Relaxed structures: Ga4P3As

One point defect at a time was put into Ga4P3As: Ga-on-P antisite; Ga vacancy (next to 1 Ga and 3 P); P-on-Ga antisite (next to 1 Ga and 3 P). The perfect cell has 32 atoms. Its lattice was held, and the atoms relaxed.

Ga4P3As (R-3m), relaxed in PBE (VASP):
{"group": "R-3m", "cell": {"a": 7.861, "c": 19.501}, "sites": [["As", "6c", 0, 0, 0.438], ["Ga", "6c", 0, 0, 0.0645], ["Ga", "18h", 0.0081, 0.504, 0.9363], ["P", "18h", 0.0002, 0.5001, 0.5573]]}

A neutral Ga-on-P antisite in Ga4P3As (R-3m), 32-atom cell, relaxed in PBE (VASP):
32
Lattice="-7.8609 0 0 -3.9305 6.8078 0 3.9305 2.2692 -13.0005" pbc="T T T"
Ga -3.936 2.272 -11.78
Ga -0.001 2.329 -11.798
Ga -5.947 5.644 -11.798
Ga -1.92 5.647 -11.768
P 1.963 3.405 -10.962
As -3.935 6.81 -10.97
P -1.969 3.404 -10.88
P -0.002 6.811 -10.88
Ga -5.912 3.413 -8.653
P -1.955 3.394 -8.658
P -7.847 6.804 -8.658
As -3.93 6.807 -8.564
Ga -3.846 4.501 -7.669
Ga -0.077 4.583 -7.698
Ga -1.891 7.888 -7.669
Ga -5.941 7.969 -7.737
Ga -1.918 1.107 -5.253
Ga -5.944 1.071 -5.214
Ga -7.887 4.554 -5.214
Ga -3.9 4.612 -5.214
As -3.933 2.271 -4.462
P 0.003 2.272 -4.371
P -5.896 5.67 -4.371
P -1.96 5.67 -4.309
P -7.866 2.269 -2.138
P -9.833 5.677 -2.107
P -5.898 5.678 -2.138
As -3.931 2.269 -2.043
Ga -5.947 3.433 -1.252
Ga -1.918 3.444 -1.257
Ga -7.872 6.747 -1.257
Ga -3.928 6.806 -1.267

A neutral Ga vacancy (next to 1 Ga and 3 P) in Ga4P3As (R-3m), 32-atom cell, spin-polarized, relaxed in PBE (VASP):
{"group": "R3m", "cell": {"a": 7.861, "c": 39.001}, "sites": [["As", "3a", 0, 0, 0.2195], ["As", "3a", 0, 0, 0.2813], ["As", "3a", 0, 0, 0.72], ["As", "3a", 0, 0, 0.782], ["Ga", "3a", 0, 0, 0.0322], ["Ga", "3a", 0, 0, 0.548], ["Ga", "3a", 0, 0, 0.968], ["Ga", "9b", 0.0084, 0.5042, 0.0323], ["Ga", "9b", 0.167, 0.334, 0.8619], ["Ga", "9b", 0.1708, 0.3417, 0.3018], ["Ga", "9b", 0.1767, 0.3535, 0.798], ["P", "9b", 0.0001, 0.5001, 0.2784], ["P", "9b", 0.001, 0.5005, 0.7223], ["P", "9b", 0.1725, 0.345, 0.5539], ["P", "9b", 0.1757, 0.3514, 0.1119]]}

A neutral P-on-Ga antisite (next to 1 Ga and 3 P) in Ga4P3As (R-3m), 32-atom cell, relaxed in PBE (VASP):
{"group": "R3m", "cell": {"a": 7.861, "c": 39.001}, "sites": [["As", "3a", 0, 0, 0.2194], ["As", "3a", 0, 0, 0.2815], ["As", "3a", 0, 0, 0.7191], ["As", "3a", 0, 0, 0.7811], ["Ga", "3a", 0, 0, 0.033], ["Ga", "3a", 0, 0, 0.5304], ["Ga", "3a", 0, 0, 0.9676], ["Ga", "9b", 0.0067, 0.5034, 0.5319], ["Ga", "9b", 0.0085, 0.5042, 0.0321], ["Ga", "9b", 0.1699, 0.3398, 0.8022], ["Ga", "9b", 0.171, 0.342, 0.3017], ["P", "3a", 0, 0, 0.4638], ["P", "9b", 0, 0.5, 0.2205], ["P", "9b", 0.0018, 0.5009, 0.2783], ["P", "9b", 0.0052, 0.5026, 0.7794], ["P", "9b", 0.1672, 0.3343, 0.0554]]}
